AuBiTe (P3m1)

This crystal was derived from AuAsTe (Cm) by replacing As by Bi.

How was it computed?
PBEsol: plane-wave DFT (VASP), gave the structure
HSE06: hybrid DFT (VASP), at the PBEsol geometry
PET-OMAD-S: machine-learned potential, relaxed for itself

Computing times, on virtual CPUs of a shared Intel Xeon server
Method | k-points | One run
PBEsol (VASP) | 12×12×9 | not given
r2SCAN (GPAW) | 12×12×9 | 11 min on 2 CPUs
HSE06 (VASP) | 10×10×8 | not given
RPA@r2SCAN (VASP) | n/a | not given
PET-OMAD-S | n/a | under 1 s on 1 CPU
One run is the wall time to compute the 3-atom cell from scratch, at fixed geometry with those k-points, plus any analysis of its bands, orbitals and charges, which differs between methods. HSE06 (VASP) takes its exact exchange from every second k-point along each axis. The RPA's time for a cell covers about twenty starts of its program, on the primitive cell and several k-meshes, which count as one run.

A machine-learned potential finds that this structure, once disturbed, distorts and gains at least 8 meV per atom. The Fermi velocity is from interpolated bands, which at times puts it 10 to 20% too low. HSE06 tends to make a metal's bands too wide and its moments too large, so a GGA is often nearer to measurement. The density of states is a broadened average over interpolated bands, and can be 20% or more from the value at the Fermi level itself.

What does the calculation predict?
Property | PBEsol | HSE06 | PET-OMAD-S
Formation energy (eV/atom) | −0.129 | n/a | −0.106
Volume per atom (Å³) | 26.43 | n/a | 26.61
Density of states at E_F (states/eV per atom) | 0.39 | 0.32 | n/a
Mean Fermi velocity (10⁵ m/s) | 7.7 | 8.4 | n/a

It has no band gap in PBEsol. It has none in HSE06 either.

What is known of its stability?
At 0 K, PET-OMAD-S finds a vibration that is very soft or unstable. The RPA's numerical error is about 5 meV per atom in a crystal with a clear gap and 15 in one without, or at times three times that, so it doesn't resolve smaller differences. In RPA@r2SCAN (VASP), at the PBEsol geometry and so with some strain energy, this crystal's formation energy from the elements is −0.072 eV/atom.

Where are the atoms?
The crystal is trigonal (P3m1). Its primitive cell in POSCAR format:
AuBiTe
1.0
3.643 -2.1033 0.0054
3.643 2.1033 0.0054
-0.0077 0 5.1748
Bi Te Au
1 1 1
Direct
0.6628 0.6628 0.2736
0.3295 0.3295 0.6987
0.9962 0.9962 0.9785